Relaxed structures: Ga2TeSe2

In Ga2TeSe2, every Ga atom was replaced by Al or In. Each began in the structure of Ga2TeSe2, and the atoms and the lattice relaxed within its symmetry.

Al2TeSe2 (P1), relaxed in PBEsol (VASP):
10
Lattice="-3.5578 -6.0033 0.013 6.8656 0.0155 0.0105 -1.0228 1.9374 6.5243" pbc="T T T"
Al -2.699 -5.587 0.072
Te -1.305 -3.409 0.664
Se 1.827 -5.335 0.799
Se 2.004 -1.442 0.89
Al 5.385 0.395 3.226
Al -1.474 -3.301 3.294
Te 2.844 -3.279 4
Se 3.061 0.572 4.02
Se -0.323 -1.432 4.115
Al 3.116 0.668 6.473

Al2TeSe2 (P1), relaxed in r2SCAN (VASP):
10
Lattice="-3.6135 -6.0854 0.0211 6.9464 0.0316 0.0153 -1.0259 1.9476 6.5803" pbc="T T T"
Al -2.758 -5.658 0.077
Te -1.413 -3.46 0.698
Se 1.855 -5.456 0.839
Se 2.041 -1.406 0.856
Al -1.493 -3.352 3.333
Al 5.466 0.407 3.26
Te 2.912 -3.374 4.058
Se -0.374 -1.464 4.122
Se 3.158 0.643 4.079
Al 3.156 0.68 6.533

Al2TeSe2 (P1), held on the lattice of Ga2TeSe2, relaxed in HSE06 (VASP):
10
Lattice="-3.613 -6.0868 0.0129 6.9428 0.0332 0.0137 -1.0265 1.9574 6.5847" pbc="T T T"
Al -2.751 -5.654 0.066
Te -1.414 -3.457 0.691
Se 1.861 -5.455 0.831
Se 2.051 -1.393 0.861
Al -1.505 -3.351 3.322
Al 5.46 0.408 3.259
Te 2.904 -3.378 4.052
Se -0.391 -1.469 4.126
Se 3.156 0.653 4.081
Al 3.161 0.698 6.533

Al2TeSe2 (P1), held on the lattice of Ga2TeSe2, relaxed in PBEsol (VASP):
10
Lattice="-3.5274 -5.9738 -0.0002 6.8271 0.0035 0.0034 -1.0273 1.9501 6.5116" pbc="T T T"
Al -2.673 -5.559 0.06
Te -1.276 -3.388 0.651
Se 1.819 -5.304 0.774
Se 1.986 -1.45 0.889
Al 5.348 0.394 3.213
Al -1.459 -3.275 3.276
Te 2.825 -3.25 3.971
Se 3.025 0.562 4.005
Se -0.308 -1.412 4.104
Al 3.087 0.675 6.452

Al2TeSe2 (P1), held on the lattice of Ga2TeSe2, relaxed in r2SCAN (VASP):
10
Lattice="-3.5957 -6.0652 0.0131 6.9274 0.0224 0.0095 -1.0312 1.956 6.5771" pbc="T T T"
Al -2.743 -5.64 0.07
Te -1.396 -3.447 0.692
Se 1.854 -5.437 0.823
Se 2.032 -1.413 0.852
Al -1.485 -3.335 3.324
Al 5.446 0.406 3.252
Te 2.903 -3.354 4.043
Se -0.366 -1.45 4.117
Se 3.139 0.637 4.072
Al 3.139 0.684 6.524
